Relaxed structures: ZnO

Hydrostatic pressure was applied to ZnO. The atoms and the lattice relaxed at each pressure.

ZnO (P63mc), relaxed in LDA (GPAW):
{"group": "P6_3mc", "cell": {"a": 3.177, "c": 5.14}, "sites": [["O", "2b", "1/3", "2/3", 0.3793], ["Zn", "2b", "1/3", "2/3", 0.001]]}

ZnO (P63mc), at 2 GPa, relaxed in PBEsol (VASP):
{"group": "P6_3mc", "cell": {"a": 3.223, "c": 5.202}, "sites": [["O", "2b", "1/3", "2/3", 0.3797], ["Zn", "2b", "1/3", "2/3", 0.0006]]}

ZnO (P63mc), at 2 GPa, relaxed in LDA (GPAW):
{"group": "P6_3mc", "cell": {"a": 3.164, "c": 5.12}, "sites": [["O", "2b", "1/3", "2/3", 0.3792], ["Zn", "2b", "1/3", "2/3", 0.0011]]}

ZnO (P63mc), at 4 GPa, relaxed in PBEsol (VASP):
{"group": "P6_3mc", "cell": {"a": 3.21, "c": 5.18}, "sites": [["O", "2b", "1/3", "2/3", 0.3797], ["Zn", "2b", "1/3", "2/3", 0.0006]]}

ZnO (P63mc), at 4 GPa, relaxed in LDA (GPAW):
{"group": "P6_3mc", "cell": {"a": 3.152, "c": 5.101}, "sites": [["O", "2b", "1/3", "2/3", 0.3792], ["Zn", "2b", "1/3", "2/3", 0.0011]]}

ZnO (P63mc), at 6 GPa, relaxed in PBEsol (VASP):
{"group": "P6_3mc", "cell": {"a": 3.197, "c": 5.159}, "sites": [["O", "2b", "1/3", "2/3", 0.3797], ["Zn", "2b", "1/3", "2/3", 0.0006]]}

ZnO (P63mc), at 6 GPa, relaxed in LDA (GPAW):
{"group": "P6_3mc", "cell": {"a": 3.14, "c": 5.083}, "sites": [["O", "2b", "1/3", "2/3", 0.3791], ["Zn", "2b", "1/3", "2/3", 0.0012]]}

ZnO (P63mc), at 8 GPa, relaxed in PBEsol (VASP):
{"group": "P6_3mc", "cell": {"a": 3.185, "c": 5.14}, "sites": [["O", "2b", "1/3", "2/3", 0.3796], ["Zn", "2b", "1/3", "2/3", 0.0007]]}

ZnO (P63mc), at 8 GPa, relaxed in LDA (GPAW):
{"group": "P6_3mc", "cell": {"a": 3.129, "c": 5.067}, "sites": [["O", "2b", "1/3", "2/3", 0.3791], ["Zn", "2b", "1/3", "2/3", 0.0012]]}
